Relaxed structures: As3Sb

Hydrostatic pressure was applied to As3Sb. The atoms and the lattice relaxed at each pressure.

As3Sb (Pm), at 0.5 GPa, relaxed in PBEsol:
{"group": "Pm", "cell": {"a": 4.133, "b": 3.913, "c": 5.716, "beta": 94.43}, "sites": [["As", "1a", 0.5452, 0, 0.2421], ["As", "1b", 0.0272, 0.5, 0.7174], ["As", "1b", 0.9482, 0.5, 0.2768], ["Sb", "1a", 0.4793, 0, 0.7637]]}

As3Sb (Pm), at 1 GPa, relaxed in PBEsol:
{"group": "Pm", "cell": {"a": 4.114, "b": 3.905, "c": 5.699, "beta": 94.1}, "sites": [["As", "1a", 0.5444, 0, 0.2425], ["As", "1b", 0.0262, 0.5, 0.7179], ["As", "1b", 0.9495, 0.5, 0.2759], ["Sb", "1a", 0.4798, 0, 0.7637]]}

As3Sb (Pm), at 2 GPa, relaxed in PBEsol:
{"group": "Pm", "cell": {"a": 4.078, "b": 3.893, "c": 5.664, "beta": 93.63}, "sites": [["As", "1a", 0.5427, 0, 0.2431], ["As", "1b", 0.0247, 0.5, 0.7187], ["As", "1b", 0.9517, 0.5, 0.2745], ["Sb", "1a", 0.4809, 0, 0.7637]]}
